Relaxed structures: In3Ga5Se6S2

One point defect at a time was put into In3Ga5Se6S2: Ga vacancy (site 5 of 5); S-on-In antisite (site 1 of 3); Li interstitial. The perfect cell has 48 atoms. Its lattice was held, and the atoms relaxed.

In3Ga5Se6S2 (P3m1), relaxed in r2SCAN+D3(BJ):
{"group": "P3m1", "cell": {"a": 3.806, "c": 32.605}, "sites": [["Ga", "1a", 0, 0, 0.9529], ["Ga", "1b", "1/3", "2/3", 0.21], ["Ga", "1b", "1/3", "2/3", 0.2846], ["Ga", "1b", "1/3", "2/3", 0.7162], ["Ga", "1b", "1/3", "2/3", 0.7911], ["In", "1a", 0, 0, 0.0329], ["In", "1a", 0, 0, 0.4617], ["In", "1a", 0, 0, 0.5467], ["S", "1c", "2/3", "1/3", 0.6869], ["S", "1c", "2/3", "1/3", 0.8205], ["Se", "1b", "1/3", "2/3", 0.0753], ["Se", "1b", "1/3", "2/3", 0.4193], ["Se", "1b", "1/3", "2/3", 0.5892], ["Se", "1b", "1/3", "2/3", 0.9181], ["Se", "1c", "2/3", "1/3", 0.1754], ["Se", "1c", "2/3", "1/3", 0.3193]]}

In3Ga5Se6S2 (P3m1), relaxed in rVV10:
{"group": "P3m1", "cell": {"a": 3.897, "c": 32.399}, "sites": [["Ga", "1a", 0, 0, 0.9519], ["Ga", "1b", "1/3", "2/3", 0.209], ["Ga", "1b", "1/3", "2/3", 0.2855], ["Ga", "1b", "1/3", "2/3", 0.7153], ["Ga", "1b", "1/3", "2/3", 0.7922], ["In", "1a", 0, 0, 0.0339], ["In", "1a", 0, 0, 0.4607], ["In", "1a", 0, 0, 0.5478], ["S", "1c", "2/3", "1/3", 0.6854], ["S", "1c", "2/3", "1/3", 0.8222], ["Se", "1b", "1/3", "2/3", 0.0771], ["Se", "1b", "1/3", "2/3", 0.4174], ["Se", "1b", "1/3", "2/3", 0.591], ["Se", "1b", "1/3", "2/3", 0.9161], ["Se", "1c", "2/3", "1/3", 0.1733], ["Se", "1c", "2/3", "1/3", 0.3212]]}

A neutral Ga vacancy (site 5 of 5) in In3Ga5Se6S2 (P3m1), 48-atom cell, relaxed in r2SCAN+D3(BJ):
{"group": "P31m", "cell": {"a": 6.591, "c": 32.605}, "sites": [["Ga", "1a", 0, 0, 0.2484], ["Ga", "1a", 0, 0, 0.7162], ["Ga", "1a", 0, 0, 0.7914], ["Ga", "2b", "1/3", "2/3", 0.2103], ["Ga", "2b", "1/3", "2/3", 0.2867], ["Ga", "2b", "1/3", "2/3", 0.7162], ["Ga", "2b", "1/3", "2/3", 0.7914], ["Ga", "3c", 0, 0.3341, 0.9608], ["In", "3c", 0, 0.334, 0.4554], ["In", "3c", 0, 0.334, 0.0411], ["In", "3c", 0, 0.3343, 0.5408], ["S", "3c", 0, 0.6667, 0.821], ["S", "3c", 0, 0.6667, 0.6867], ["Se", "1a", 0, 0, 0.0833], ["Se", "1a", 0, 0, 0.4132], ["Se", "1a", 0, 0, 0.5831], ["Se", "1a", 0, 0, 0.926], ["Se", "2b", "1/3", "2/3", 0.0839], ["Se", "2b", "1/3", "2/3", 0.4127], ["Se", "2b", "1/3", "2/3", 0.5835], ["Se", "2b", "1/3", "2/3", 0.9257], ["Se", "3c", 0, 0.6993, 0.1881], ["Se", "3c", 0, 0.6994, 0.3089]]}

A neutral Ga vacancy (site 5 of 5) in In3Ga5Se6S2 (P3m1), 48-atom cell, relaxed in rVV10:
{"group": "P31m", "cell": {"a": 6.749, "c": 32.399}, "sites": [["Ga", "1a", 0, 0, 0.2478], ["Ga", "1a", 0, 0, 0.7158], ["Ga", "1a", 0, 0, 0.793], ["Ga", "2b", "1/3", "2/3", 0.2085], ["Ga", "2b", "1/3", "2/3", 0.2879], ["Ga", "2b", "1/3", "2/3", 0.7158], ["Ga", "2b", "1/3", "2/3", 0.793], ["Ga", "3c", 0, 0.3338, 0.9585], ["In", "3c", 0, 0.3336, 0.4553], ["In", "3c", 0, 0.3336, 0.041], ["In", "3c", 0, 0.3339, 0.5429], ["S", "3c", 0, 0.6667, 0.8233], ["S", "3c", 0, 0.6667, 0.6856], ["Se", "1a", 0, 0, 0.0842], ["Se", "1a", 0, 0, 0.4121], ["Se", "1a", 0, 0, 0.5862], ["Se", "1a", 0, 0, 0.9226], ["Se", "2b", "1/3", "2/3", 0.0845], ["Se", "2b", "1/3", "2/3", 0.4118], ["Se", "2b", "1/3", "2/3", 0.5865], ["Se", "2b", "1/3", "2/3", 0.9224], ["Se", "3c", 0, 0.6974, 0.185], ["Se", "3c", 0, 0.6975, 0.3112]]}

A neutral S-on-In antisite (site 1 of 3) in In3Ga5Se6S2 (P3m1), 48-atom cell, relaxed in r2SCAN+D3(BJ):
48
Lattice="5.7083 -3.2957 0 -5.7083 -3.2957 0 0 0 -32.6048" pbc="T T T"
Ga -5.665 -3.291 -31.081
Ga -1.86 -3.291 -31.081
Ga 1.946 -3.291 -31.081
Se -1.858 -5.488 -29.947
Se -3.761 -2.192 -29.947
Se 0.045 -2.192 -29.947
S -3.657 -4.374 -26.765
S 0.16 -4.38 -26.767
S -1.753 -1.09 -26.767
Ga -1.749 -5.479 -25.821
Ga -3.652 -2.182 -25.784
Ga 0.153 -2.183 -25.798
Ga -1.734 -5.482 -23.384
Ga 0.161 -2.184 -23.352
Ga -3.641 -2.181 -23.331
S -3.631 -4.399 -22.417
S 0.144 -4.38 -22.41
S -1.728 -1.068 -22.408
Se -3.659 -2.29 -19.586
Se 0.254 -2.16 -19.24
Se 4.397 -2.594 -18.635
In -1.818 -3.292 -18.146
In 1.929 -3.577 -17.935
S 0.083 -5.949 -16.901
In -2.222 -3.387 -15.343
In 1.687 -3.362 -15.18
In 5.299 -3.295 -14.564
Se -0.317 -2.409 -13.795
Se 1.751 -5.517 -13.696
Se 3.328 -2.077 -13.572
Se -0.16 -4.374 -10.432
Se 3.647 -4.374 -10.433
Se 1.734 -1.076 -10.415
Ga 1.741 -5.467 -9.3
Ga -0.166 -2.179 -9.296
Ga 3.648 -2.178 -9.303
Ga 1.756 -5.467 -6.866
Ga -0.152 -2.179 -6.863
Ga 3.659 -2.177 -6.868
Se -0.148 -4.375 -5.733
Se 3.658 -4.371 -5.732
Se 1.756 -1.077 -5.742
Se -1.873 -5.489 -2.469
Se -3.776 -2.193 -2.469
Se 0.03 -2.193 -2.47
In -5.677 -3.292 -1.086
In -1.871 -3.291 -1.086
In 1.934 -3.291 -1.086

A neutral S-on-In antisite (site 1 of 3) in In3Ga5Se6S2 (P3m1), 48-atom cell, relaxed in rVV10:
48
Lattice="5.845 -3.3746 0 -5.845 -3.3746 0 0 0 -32.3985" pbc="T T T"
Ga -5.795 -3.369 -30.846
Ga -1.899 -3.368 -30.846
Ga 1.998 -3.369 -30.846
Se -1.896 -5.618 -29.69
Se -3.844 -2.244 -29.689
Se 0.052 -2.244 -29.689
S 0.172 -4.478 -26.652
S -1.79 -1.11 -26.654
S -3.74 -4.469 -26.648
Ga -1.785 -5.603 -25.696
Ga -3.733 -2.226 -25.65
Ga 0.161 -2.228 -25.667
Ga -1.764 -5.608 -23.212
Ga 0.172 -2.227 -23.171
Ga -3.72 -2.224 -23.144
S -3.706 -4.503 -22.233
S 0.149 -4.476 -22.22
S -1.759 -1.08 -22.212
Se -3.783 -2.353 -19.513
Se 0.259 -2.184 -19.196
Se 4.522 -2.682 -18.575
In -1.848 -3.394 -18.13
In 1.979 -3.631 -17.873
S 0.101 -6.099 -16.805
In -2.279 -3.473 -15.266
In 1.701 -3.447 -15.06
In 5.414 -3.385 -14.438
Se 1.787 -5.664 -13.568
Se -0.351 -2.474 -13.649
Se 3.4 -2.125 -13.446
Se -0.172 -4.483 -10.423
Se 3.726 -4.484 -10.422
Se 1.767 -1.105 -10.402
Ga 1.773 -5.602 -9.264
Ga -0.178 -2.236 -9.261
Ga 3.727 -2.235 -9.268
Ga 1.794 -5.602 -6.781
Ga -0.159 -2.236 -6.779
Ga 3.743 -2.233 -6.784
Se -0.155 -4.484 -5.621
Se 3.743 -4.48 -5.621
Se 1.794 -1.106 -5.631
Se -1.916 -5.621 -2.507
Se -3.864 -2.246 -2.507
Se 0.033 -2.246 -2.507
In -5.81 -3.371 -1.106
In -1.913 -3.371 -1.107
In 1.984 -3.371 -1.107

A neutral Li interstitial in In3Ga5Se6S2 (P3m1), 48-atom cell, relaxed in r2SCAN+D3(BJ):
{"group": "P31m", "cell": {"a": 6.591, "c": 32.605}, "sites": [["Ga", "1a", 0, 0, 0.9483], ["Ga", "2b", "1/3", "2/3", 0.9508], ["Ga", "3c", 0, 0.6661, 0.2874], ["Ga", "3c", 0, 0.6666, 0.7155], ["Ga", "3c", 0, 0.6666, 0.7904], ["Ga", "3c", 0, 0.6688, 0.2128], ["In", "1a", 0, 0, 0.0278], ["In", "1a", 0, 0, 0.4623], ["In", "1a", 0, 0, 0.5473], ["In", "2b", "1/3", "2/3", 0.0312], ["In", "2b", "1/3", "2/3", 0.4623], ["In", "2b", "1/3", "2/3", 0.5473], ["Li", "1a", 0, 0, 0.124], ["S", "3c", 0, 0.3332, 0.8199], ["S", "3c", 0, 0.3333, 0.6864], ["Se", "3c", 0, 0.3318, 0.1772], ["Se", "3c", 0, 0.3335, 0.3216], ["Se", "3c", 0, 0.6637, 0.9159], ["Se", "3c", 0, 0.6666, 0.5896], ["Se", "3c", 0, 0.6667, 0.4197], ["Se", "3c", 0, 0.6708, 0.0745]]}

A neutral Li interstitial in In3Ga5Se6S2 (P3m1), 48-atom cell, relaxed in rVV10:
{"group": "P31m", "cell": {"a": 6.749, "c": 32.399}, "sites": [["Ga", "1a", 0, 0, 0.9454], ["Ga", "2b", "1/3", "2/3", 0.9484], ["Ga", "3c", 0, 0.6654, 0.2902], ["Ga", "3c", 0, 0.6666, 0.7139], ["Ga", "3c", 0, 0.6667, 0.7906], ["Ga", "3c", 0, 0.669, 0.2133], ["In", "1a", 0, 0, 0.0272], ["In", "1a", 0, 0, 0.4619], ["In", "1a", 0, 0, 0.5489], ["In", "2b", "1/3", "2/3", 0.0313], ["In", "2b", "1/3", "2/3", 0.4619], ["In", "2b", "1/3", "2/3", 0.5489], ["Li", "1a", 0, 0, 0.1244], ["S", "3c", 0, 0.3331, 0.8205], ["S", "3c", 0, 0.3333, 0.6843], ["Se", "3c", 0, 0.3323, 0.1761], ["Se", "3c", 0, 0.3328, 0.3252], ["Se", "3c", 0, 0.6636, 0.9126], ["Se", "3c", 0, 0.6666, 0.5919], ["Se", "3c", 0, 0.6667, 0.4185], ["Se", "3c", 0, 0.6713, 0.0751]]}
